Relaxed structures: ScAlO3

In ScAlO3, a fraction x of the Sc atoms was replaced by Ga. Every composition used one cell of 10 atoms with 2 of these sites, and the atoms and the lattice relaxed.

ScGaAl2O6 (R3), relaxed in PBEsol (VASP):
{"group": "R3", "cell": {"a": 4.979, "c": 13.245}, "sites": [["Al", "3a", 0, 0, 0.1484], ["Al", "3a", 0, 0, 0.6502], ["Ga", "3a", 0, 0, 0.3579], ["O", "9b", 0.0153, 0.3712, 0.4121], ["O", "9b", 0.0185, 0.6247, 0.9139], ["Sc", "3a", 0, 0, 0.8654]]}

ScGaAl2O6 (R3), relaxed in PBE (GPAW):
{"group": "R3", "cell": {"a": 5.033, "c": 13.431}, "sites": [["Al", "3a", 0, 0, 0.1482], ["Al", "3a", 0, 0, 0.6502], ["Ga", "3a", 0, 0, 0.3566], ["O", "9b", 0.0157, 0.3735, 0.4127], ["O", "9b", 0.0182, 0.6269, 0.9143], ["Sc", "3a", 0, 0, 0.8641]]}

GaAlO3 (R3c), relaxed in PBEsol (VASP):
{"group": "R3c", "cell": {"a": 4.89, "c": 13.202}, "sites": [["Al", "6a", 0, 0, 0.1495], ["Ga", "6a", 0, 0, 0.3589], ["O", "18b", 0.0187, 0.3132, 0.7472]]}

GaAlO3 (R3c), relaxed in PBE (GPAW):
{"group": "R3c", "cell": {"a": 4.96, "c": 13.39}, "sites": [["Al", "6a", 0, 0, 0.1495], ["Ga", "6a", 0, 0, 0.3575], ["O", "18b", 0.0198, 0.3748, 0.4143]]}
